Relaxed structures: InGaPAs

One point defect at a time was put into strained InGaPAs: In-on-As antisite; As-on-In antisite; H interstitial. The perfect cell has 28 atoms. Its lattice was held, and the atoms relaxed.

InGaPAs (R3m), under -0.75% of biaxial strain in the (0001) plane (on the ordered crystal's own axes), relaxed in PBE (Quantum ESPRESSO):
{"group": "R3m", "cell": {"a": 4.11, "c": 20.374}, "sites": [["As", "3a", 0, 0, 0.3706], ["Ga", "3a", 0, 0, 0.9973], ["In", "3a", 0, 0, 0.5017], ["P", "3a", 0, 0, 0.8803]]}

A neutral In-on-As antisite in InGaPAs (R3m), under -0.75% of biaxial strain in the (0001) plane (on the ordered crystal's own axes), 28-atom cell, spin-polarized, relaxed in PBE (Quantum ESPRESSO):
{"group": "R3", "cell": {"a": 10.874, "c": 20.374}, "sites": [["As", "9b", 0.0491, 0.2376, 0.3244], ["As", "9b", 0.1435, 0.7132, 0.6555], ["Ga", "3a", 0, 0, 0.283], ["Ga", "9b", 0.0468, 0.2409, 0.9511], ["Ga", "9b", 0.1343, 0.7163, 0.2786], ["In", "3a", 0, 0, 0.659], ["In", "3a", 0, 0, 0.7924], ["In", "9b", 0.0504, 0.2406, 0.4553], ["In", "9b", 0.1466, 0.719, 0.7861], ["P", "3a", 0, 0, 0.1661], ["P", "9b", 0.048, 0.2395, 0.8358], ["P", "9b", 0.141, 0.717, 0.1631]]}

A neutral As-on-In antisite in InGaPAs (R3m), under -0.75% of biaxial strain in the (0001) plane (on the ordered crystal's own axes), 28-atom cell, relaxed in PBE (Quantum ESPRESSO):
{"group": "R3", "cell": {"a": 10.874, "c": 20.374}, "sites": [["As", "3a", 0, 0, 0.6524], ["As", "3a", 0, 0, 0.7908], ["As", "9b", 0.0493, 0.2394, 0.3225], ["As", "9b", 0.1415, 0.7164, 0.6564], ["Ga", "3a", 0, 0, 0.2833], ["Ga", "9b", 0.0482, 0.2372, 0.9526], ["Ga", "9b", 0.1459, 0.7148, 0.2804], ["In", "9b", 0.0542, 0.2421, 0.4536], ["In", "9b", 0.1439, 0.7189, 0.7872], ["P", "3a", 0, 0, 0.1657], ["P", "9b", 0.0446, 0.2289, 0.8358], ["P", "9b", 0.1448, 0.72, 0.1641]]}

A neutral H interstitial in InGaPAs (R3m), under -0.75% of biaxial strain in the (0001) plane (on the ordered crystal's own axes), 28-atom cell, relaxed in PBE (Quantum ESPRESSO):
29
Lattice="-4.1101 4.7459 -6.7912 -2.055 -5.9324 -6.7912 -6.1651 -1.1865 6.7912" pbc="T T T"
P -6.16 1.158 -9.251
P -8.219 -2.393 -9.244
P -4.113 -2.376 -9.24
Ga -8.234 -2.435 -6.864
Ga -4.253 -2.394 -6.872
Ga -6.111 1.164 -6.87
As -4.12 -4.746 -6.076
As -10.269 -1.275 -6.048
As -6.243 -1.19 -6.035
As -4.122 2.42 -6.042
In -8.23 -4.769 -3.355
In -4.081 -4.787 -3.422
In -10.264 -1.194 -3.381
In -6.152 -1.204 -3.367
In -8.198 2.332 -3.383
In -4.107 2.366 -3.377
In -2.095 -1.185 -3.265
P -6.129 -3.601 -2.509
P -8.213 -0.028 -2.444
P -4.143 0.012 -2.407
Ga -5.834 -3.762 -0.181
Ga -8.251 0.104 -0.074
Ga -4.122 -0.014 -0.044
H -7.288 -2.934 0.433
As -4.015 -2.383 0.745
As -6.162 1.149 0.775
As -8.639 -2.149 0.901
P -6.147 -1.216 4.314
Ga -6.189 -1.172 6.687
